Triclinic La2Pt3AuSnSi3 from first principles

La2Pt3AuSnSi3 was built from La2Pt3AuSi4 (Amm2; itself made from LaPt2Si2 by substitution) by replacing 25% of the Si by Sn in an ordered pattern.

How was it computed?
Structure relaxed by PBEsol in a DFT program. Relaxed separately: the machine-learned potential PET-OMat-S.

Computing times, on virtual CPUs of a shared Intel Xeon (Granite Rapids) server
Method | k-points | One run
PBEsol | 6×6×5 | 2.7 min on 2 CPUs
PET-OMat-S | n/a | under 1 s on 1 CPU
One run is the wall time to compute the 10-atom cell from scratch, at fixed geometry with those k-points, plus any analysis of its bands, orbitals and charges, which differs between methods.

The density of states is a broadened average over interpolated bands, and can be 20% or more from the value at the Fermi level itself.

Where are the atoms?
The crystal is triclinic (P1). Its primitive cell in extended XYZ format, in Å:
10
Lattice="-0.0099 -3.1293 -5.0261 -0.0241 -3.1324 5.0281 -6.2453 -0.0345 0.0089" pbc="T T T"
Sn -4.7 -1.582 2.478
Si -4.621 -4.688 2.492
Si -1.651 -4.673 2.504
Si -1.619 -1.648 2.49
La -0.066 -6.242 -0.009
La -3.111 -3.156 -0.026
Pt -0.103 -3.271 1.421
Pt -3.076 -3.219 3.692
Pt -3.008 -3.073 -3.658
Au -0.104 -3.011 -1.288

What does the calculation predict?
Property | PBEsol | PET-OMat-S
Formation energy (eV/atom) | −0.909 | −0.880
Volume per atom (Å³) | 19.66 | 20.46
Bulk modulus (GPa) | n/a | 111
Density of states within 0.4 eV of E_F (states/eV per atom) | 0.43 | n/a

It has no band gap in PBEsol.

What is known of its stability?
At 0 K, PET-OMat-S finds no imaginary vibration in a supercell of 80 atoms. Its PBEsol energy of mixing from La2Pt3AuSi4 and La2Pt3AuSn4 in the C2 structure is +31 meV/atom.